Relaxed structures: CoCu4

The outermost plane of Cu on both faces of a (0001) film of CoCu4 was replaced by Fe, Ru or Ag. The film has 5 atoms in its cell. They relaxed, at the in-plane lattice that an earlier step gave it.

A (0001) film of CoCu4, about 10 Å thick ({111} on the underlying cubic axes), spin-polarized, relaxed in PBEsol (VASP):
5
Lattice="2.4953 0 0 -1.2477 2.161 0 0 0 21.2439" pbc="T T F"
Cu 0 0 6.52
Cu 1.248 0.72 8.578
Co 0 1.441 10.622
Cu 0 0 12.666
Cu 1.248 0.72 14.724

A (0001) film of CoCu4, about 10 Å thick ({111} on the underlying cubic axes), spin-polarized, relaxed in r2SCAN (our DFT code):
5
Lattice="2.4953 0 0 -1.2477 2.161 0 0 0 21.2439" pbc="T T F"
Cu 0 0 6.457
Cu 1.248 0.72 8.528
Co 0 1.441 10.622
Cu 0 0 12.716
Cu 1.248 0.72 14.787

A (0001) film of CoCu4, about 10 Å thick ({111} on the underlying cubic axes), with Fe for the outermost Cu, spin-polarized, relaxed in PBEsol (VASP):
5
Lattice="2.4953 0 0 -1.2477 2.161 0 0 0 21.1898" pbc="T T F"
Fe 0 0 6.446
Cu 1.248 0.72 8.534
Co 0 1.441 10.595
Cu 0 0 12.656
Fe 1.248 0.72 14.744

A (0001) film of CoCu4, about 10 Å thick ({111} on the underlying cubic axes), with Fe for the outermost Cu, spin-polarized, relaxed in r2SCAN (our DFT code):
5
Lattice="2.4953 0 0 -1.2477 2.161 0 0 0 21.1898" pbc="T T F"
Fe 0 0 6.339
Cu 1.248 0.72 8.485
Co 0 1.441 10.595
Cu 0 0 12.705
Fe 1.248 0.72 14.85

A (0001) film of CoCu4, about 10 Å thick ({111} on the underlying cubic axes), with Ru for the outermost Cu, spin-polarized, relaxed in PBEsol (VASP):
5
Lattice="2.4953 0 0 -1.2477 2.161 0 0 0 21.1898" pbc="T T F"
Ru 0 0 6.343
Cu 1.248 0.72 8.534
Co 0 1.441 10.595
Cu 0 0 12.656
Ru 1.248 0.72 14.847

A (0001) film of CoCu4, about 10 Å thick ({111} on the underlying cubic axes), with Ru for the outermost Cu, spin-polarized, relaxed in r2SCAN (our DFT code) (doubtful):
5
Lattice="2.4953 0 0 -1.2477 2.161 0 0 0 21.1898" pbc="T T F"
Ru 0 0 6.285
Cu 1.248 0.72 8.5
Co 0 1.441 10.595
Cu 0 0 12.69
Ru 1.248 0.72 14.905

A (0001) film of CoCu4, about 10 Å thick ({111} on the underlying cubic axes), with Ag for the outermost Cu, spin-polarized, relaxed in PBEsol (VASP):
5
Lattice="2.4953 0 0 -1.2477 2.161 0 0 0 21.1898" pbc="T T F"
Ag 0 0 6.201
Cu 1.248 0.72 8.555
Co 0 1.441 10.595
Cu 0 0 12.634
Ag 1.248 0.72 14.989

A (0001) film of CoCu4, about 10 Å thick ({111} on the underlying cubic axes), with Ag for the outermost Cu, spin-polarized, relaxed in r2SCAN (our DFT code):
5
Lattice="2.4953 0 0 -1.2477 2.161 0 0 0 21.1898" pbc="T T F"
Ag 0 0 6.113
Cu 1.248 0.72 8.514
Co 0 1.441 10.595
Cu 0 0 12.676
Ag 1.248 0.72 15.077
